Relaxed structures: Li2MgSi

In Li2MgSi, every Si atom was replaced by Ge or Sn. Each began in the structure of Li2MgSi, and the atoms and the lattice relaxed within its symmetry.

Li2MgSi (F-43m), relaxed in AM05 (Quantum ESPRESSO):
{"group": "F-43m", "cell": {"a": 6.344}, "sites": [["Li", "4a", 0, 0, 0], ["Li", "4c", 0.25, 0.25, 0.25], ["Mg", "4b", 0, 0, 0.5], ["Si", "4d", 0.25, 0.25, 0.75]]}

Li2MgSi (F-43m), relaxed in revTPSS (VASP):
{"group": "F-43m", "cell": {"a": 6.363}, "sites": [["Li", "4a", 0, 0, 0], ["Li", "4c", 0.25, 0.25, 0.25], ["Mg", "4b", 0, 0, 0.5], ["Si", "4d", 0.25, 0.25, 0.75]]}

Li2MgSi (F-43m), relaxed in PBEsol0 (VASP):
{"group": "F-43m", "cell": {"a": 6.307}, "sites": [["Li", "4a", 0, 0, 0], ["Li", "4c", 0.25, 0.25, 0.25], ["Mg", "4b", 0, 0, 0.5], ["Si", "4d", 0.25, 0.25, 0.75]]}

Li2MgGe (F-43m), relaxed in r2SCAN (VASP):
{"group": "F-43m", "cell": {"a": 6.387}, "sites": [["Ge", "4d", 0.25, 0.25, 0.75], ["Li", "4a", 0, 0, 0], ["Li", "4c", 0.25, 0.25, 0.25], ["Mg", "4b", 0, 0, 0.5]]}

Li2MgGe (F-43m), relaxed in PBEsol (VASP):
{"group": "F-43m", "cell": {"a": 6.386}, "sites": [["Ge", "4d", 0.25, 0.25, 0.75], ["Li", "4a", 0, 0, 0], ["Li", "4c", 0.25, 0.25, 0.25], ["Mg", "4b", 0, 0, 0.5]]}

Li2MgGe (F-43m), relaxed in revTPSS (VASP):
{"group": "F-43m", "cell": {"a": 6.42}, "sites": [["Ge", "4d", 0.25, 0.25, 0.75], ["Li", "4a", 0, 0, 0], ["Li", "4c", 0.25, 0.25, 0.25], ["Mg", "4b", 0, 0, 0.5]]}

Li2MgGe (F-43m), relaxed in PBEsol0 (VASP):
{"group": "F-43m", "cell": {"a": 6.357}, "sites": [["Ge", "4d", 0.25, 0.25, 0.75], ["Li", "4a", 0, 0, 0], ["Li", "4c", 0.25, 0.25, 0.25], ["Mg", "4b", 0, 0, 0.5]]}

Li2MgSn (F-43m), relaxed in r2SCAN (VASP):
{"group": "F-43m", "cell": {"a": 6.756}, "sites": [["Li", "4a", 0, 0, 0], ["Li", "4c", 0.25, 0.25, 0.25], ["Mg", "4b", 0, 0, 0.5], ["Sn", "4d", 0.25, 0.25, 0.75]]}

Li2MgSn (F-43m), relaxed in AM05 (Quantum ESPRESSO):
{"group": "F-43m", "cell": {"a": 6.751}, "sites": [["Li", "4a", 0, 0, 0], ["Li", "4c", 0.25, 0.25, 0.25], ["Mg", "4b", 0, 0, 0.5], ["Sn", "4d", 0.25, 0.25, 0.75]]}

Li2MgSn (F-43m), relaxed in revTPSS (VASP):
{"group": "F-43m", "cell": {"a": 6.776}, "sites": [["Li", "4a", 0, 0, 0], ["Li", "4c", 0.25, 0.25, 0.25], ["Mg", "4b", 0, 0, 0.5], ["Sn", "4d", 0.25, 0.25, 0.75]]}

Li2MgGe (F-43m), held on the lattice of Li2MgSi, relaxed in r2SCAN (VASP):
{"group": "F-43m", "cell": {"a": 6.341}, "sites": [["Ge", "4d", 0.25, 0.25, 0.75], ["Li", "4a", 0, 0, 0], ["Li", "4c", 0.25, 0.25, 0.25], ["Mg", "4b", 0, 0, 0.5]]}

Li2MgGe (F-43m), held on the lattice of Li2MgSi, relaxed in PBEsol (VASP):
{"group": "F-43m", "cell": {"a": 6.333}, "sites": [["Ge", "4d", 0.25, 0.25, 0.75], ["Li", "4a", 0, 0, 0], ["Li", "4c", 0.25, 0.25, 0.25], ["Mg", "4b", 0, 0, 0.5]]}

Li2MgGe (F-43m), held on the lattice of Li2MgSi, relaxed in revTPSS (VASP):
{"group": "F-43m", "cell": {"a": 6.363}, "sites": [["Ge", "4d", 0.25, 0.25, 0.75], ["Li", "4a", 0, 0, 0], ["Li", "4c", 0.25, 0.25, 0.25], ["Mg", "4b", 0, 0, 0.5]]}
